Computed properties of CaInCl6 (Fm-3m)

CaInCl6 was modelled from CaInF6 (Fm-3m) by replacing F by Cl.

How was it computed?
Structure relaxed by r2SCAN in the program VASP. Relaxed separately: PBEsol (GPAW) and the machine-learned potential PET-MAD-S 1.6.

Computing times, on virtual CPUs of a shared AMD EPYC server
Method | k-points | One run
r2SCAN (VASP) | 6×6×6 | not given
PBEsol (GPAW) | 6×6×6 | 3.8 min on 2 CPUs
r2SCAN+D3(BJ) (GPAW) | 6×6×6 | 4.7 min on 6 CPUs
SCAN+rVV10 (VASP) | 6×6×6 | not given
PET-MAD-S 1.6 | n/a | under 1 s on 1 CPU
One run is the wall time to compute the 8-atom cell from scratch, at fixed geometry with those k-points, plus any analysis of its bands, orbitals and charges, which differs between methods.

A machine-learned potential finds that this structure, once disturbed, distorts and gains at least 59 meV per atom. The density of states is a broadened average over interpolated bands, and can be 20% or more from the value at the Fermi level itself.

Where are the atoms?
The crystal is cubic (Fm-3m). Its primitive cell in extended XYZ format, in Å:
8
Lattice="0 5.2194 5.2194 5.2194 0 5.2194 5.2194 5.2194 0" pbc="T T T"
Cl 2.714 5.219 5.219
Cl 7.725 5.219 5.219
Cl 5.219 2.714 5.219
Cl 5.219 7.725 5.219
Cl 5.219 5.219 2.714
Cl 5.219 5.219 7.725
Ca 0 0 0
In 5.219 5.219 5.219

What is known of its stability?
At 0 K, PBEsol finds it unstable, with imaginary vibration at the zone centre (down to 28i cm⁻¹).

What does the calculation predict?
Property | r2SCAN | PBEsol | PET-MAD-S 1.6
Formation energy (eV/atom) | −1.472 | −1.300 | −1.523
Volume per atom (Å³) | 35.55 | 34.73 | 35.92
Bulk modulus (GPa) | 28 | 28 | 27
Density of states at E_F (states/eV per atom) | 1.16 | 1.13 | n/a
Shear modulus (GPa) | 9 | 8 | 12
Highest phonon at Γ (cm⁻¹) | n/a | 307 | 313

It has no band gap in r2SCAN, and the states at the Fermi level are mainly Cl p. The hybrid HSE06 in the program VASP has no result, as it failed a test of convergence.